Crystal record: NaMnSbO4 (P4322)

The starting structure is that of LiMnSbO4 (P4322), with Li replaced by Na.

Method
VASP relaxed the atoms and the lattice in PBE+U, with PBE PAW potentials (O, Na_pv, Mn_pv, Sb), a 520 eV cutoff, Gaussian smearing of 0.05 eV, U = 3.9 eV on Mn d and 4×4×3 k-points along the computed cell's own vectors. r2SCAN was run once at that geometry, with no U, from the same starting spins. The spins are collinear and spin–orbit coupling is left out, so no moment has an orbital part. An atom's moment is the part within a sphere round it, so the atoms' moments needn't add up to the cell's. In a test, such moments on V to Ni lay typically 0.2 to 0.4 μB from measured ordered moments. In a test, a search of spin orders like the one below ended with antiparallel spins for three in four known antiferromagnets, and with parallel ones for seven in eight ferromagnets.

Computing times, on virtual CPUs of a shared Intel Xeon server
Method | k-points | Work | Runs | Total CPU time
PBE+U (VASP) | 4×4×3 | 1 cell of 28 atoms, relaxed | 6 | 2.5 h
r2SCAN (VASP) | 4×4×3 | 1 cell of 28 atoms, fixed geometry | 1 | 52 min
A total includes any relaxation, mostly from another method's geometry, and further runs for band edges, spin states, other properties or references, whose cells and meshes can differ.

The PBE+U formation energy is against the pure elements, each relaxed by the same method but with no U on Mn. It includes the fitted corrections of Wang et al. (2021) that the Materials Project uses: −0.687 eV for each O and −1.668 eV for each Mn. In a test on known compounds, such values lay typically 0.05 eV per atom from measured enthalpies, and over 0.18 in one case of ten. It doesn't show whether the crystal is stable against other compounds.

Structure
The crystal is tetragonal (P4322). Its 28-atom cell in fractional coordinates:
a, b, c = 6.49, 6.49, 8.74 Å; α, β, γ = 90°, 90°, 90°
O 0.7185 0.0343 0.5226
O 0.2815 0.0343 0.4774
O 0.9657 0.2815 0.2274
O 0.0343 0.2815 0.7726
O 0.9657 0.7185 0.2726
O 0.0343 0.7185 0.7274
O 0.7185 0.9657 0.9774
O 0.2815 0.9657 0.0226
O 0.523 0.2815 0.2671
O 0.477 0.2815 0.7329
O 0.7185 0.477 0.4829
O 0.2815 0.477 0.5171
O 0.7185 0.523 0.0171
O 0.2815 0.523 0.9829
O 0.477 0.7185 0.7671
O 0.523 0.7185 0.2329
Na 0.764 0 0.25
Na 0.236 0 0.75
Na 0 0.236 0.5
Na 0 0.764 0
Mn 0.2504 0.2504 0.125
Mn 0.7496 0.7496 0.625
Mn 0.7496 0.2504 0.875
Mn 0.2504 0.7496 0.375
Sb 0.5 0.2393 0.5
Sb 0.7607 0.5 0.25
Sb 0.2393 0.5 0.75
Sb 0.5 0.7607 0

Spin moments in μB, in the same order of atoms:
PBE+U: 0.01 −0.01 0.01 −0.01 −0.01 0.01 −0.01 0.01 0.01 −0.01 0.01 −0.01 −0.01 0.01 0.01 −0.01 0.00 0.00 0.00 0.00 4.60 4.60 −4.60 −4.60 0.00 0.00 0.00 0.00
r2SCAN: 0.03 −0.03 0.03 −0.03 −0.03 0.03 −0.03 0.03 0.03 −0.03 0.03 −0.03 −0.03 0.03 0.03 −0.03 0.00 0.00 0.00 0.00 4.51 4.51 −4.51 −4.51 0.00 0.00 0.00 0.00

Results
Net spin moment of the 28-atom cell: PBE+U gives 0.00 μB, r2SCAN gives 0.00 μB
Formation energy: PBE+U gives −2.003 eV/atom
Volume: PBE+U gives 13.15 Å³ per atom

In PBE+U the state given has antiparallel spins that cancel, and a gap at the computed k-points. Its spins started with sizes of 5 μB on Mn. The crystal was first relaxed from a start with parallel spins, and two other patterns of signs were then tried at that geometry. The lower lay 8 meV per atom of Mn below the first state, so it was relaxed in its turn and is the one given. The first had parallel spins, with a net moment of 20.00 μB for this cell. So small a difference leaves the true order open. The relaxation kept the symmetry of the atoms and their starting spins. Any distortions of under 0.02 Å were then averaged out.